Relaxed structures: Ca2SeTe

In Ca2SeTe, a fraction x of the Te atoms was replaced by S. Every composition used one cell of 12 atoms with 3 of these sites, and the atoms and the lattice relaxed.

Ca2SeTe (R-3m), relaxed in MS1 (VASP):
{"group": "R-3m", "cell": {"a": 4.384, "c": 21.595}, "sites": [["Ca", "6c", 0, 0, 0.2446], ["Se", "3b", 0, 0, 0.5], ["Te", "3a", 0, 0, 0]]}

Ca6Se3Te2S (C2/m), relaxed in r2SCAN (our DFT code):
{"group": "C2/m", "cell": {"a": 7.423, "b": 12.848, "c": 7.399, "beta": 109.54}, "sites": [["Ca", "4i", 0.23, 0, 0.7459], ["Ca", "8j", 0.2444, 0.158, 0.2584], ["S", "2a", 0, 0, 0], ["Se", "2d", 0, 0.5, 0.5], ["Se", "4h", 0, 0.1677, 0.5], ["Te", "4g", 0, 0.3329, 0]]}

Ca6Se3Te2S (C2/m), relaxed in PBEsol (our DFT code):
{"group": "C2/m", "cell": {"a": 7.334, "b": 12.692, "c": 7.309, "beta": 109.55}, "sites": [["Ca", "4i", 0.2296, 0, 0.7453], ["Ca", "8j", 0.2442, 0.1579, 0.2581], ["S", "2a", 0, 0, 0], ["Se", "2d", 0, 0.5, 0.5], ["Se", "4h", 0, 0.1686, 0.5], ["Te", "4g", 0, 0.333, 0]]}

Ca6Se3Te2S (C2/m), relaxed in MS1 (VASP):
{"group": "C2/m", "cell": {"a": 7.486, "b": 12.957, "c": 7.462, "beta": 109.53}, "sites": [["Ca", "4i", 0.2309, 0, 0.7471], ["Ca", "8j", 0.2441, 0.1579, 0.2594], ["S", "2a", 0, 0, 0], ["Se", "2d", 0, 0.5, 0.5], ["Se", "4h", 0, 0.1674, 0.5], ["Te", "4g", 0, 0.3325, 0]]}

Ca6Se3Te2S (C2/m), relaxed in LDA (CP2K):
{"group": "C2/m", "cell": {"a": 7.267, "b": 12.575, "c": 7.245, "beta": 109.55}, "sites": [["Ca", "4i", 0.2303, 0, 0.7452], ["Ca", "8j", 0.2445, 0.1583, 0.2581], ["S", "2a", 0, 0, 0], ["Se", "2d", 0, 0.5, 0.5], ["Se", "4h", 0, 0.1688, 0.5], ["Te", "4g", 0, 0.3331, 0]]}

Ca6Se3TeS2 (C2/m), relaxed in PBEsol (our DFT code):
{"group": "C2/m", "cell": {"a": 7.194, "b": 12.45, "c": 7.18, "beta": 109.57}, "sites": [["Ca", "4i", 0.232, 0.5, 0.2484], ["Ca", "8j", 0.2413, 0.3243, 0.7515], ["S", "4g", 0, 0.3331, 0], ["Se", "2d", 0, 0.5, 0.5], ["Se", "4h", 0, 0.163, 0.5], ["Te", "2a", 0, 0, 0]]}

Ca2SeS (R-3m), relaxed in MS1 (VASP):
{"group": "R-3m", "cell": {"a": 4.145, "c": 20.328}, "sites": [["Ca", "6c", 0, 0, 0.2529], ["S", "3a", 0, 0, 0], ["Se", "3b", 0, 0, 0.5]]}

Ca2SeS (R-3m), relaxed in LDA (CP2K):
{"group": "R-3m", "cell": {"a": 4.033, "c": 19.767}, "sites": [["Ca", "6c", 0, 0, 0.2529], ["S", "3a", 0, 0, 0], ["Se", "3b", 0, 0, 0.5]]}
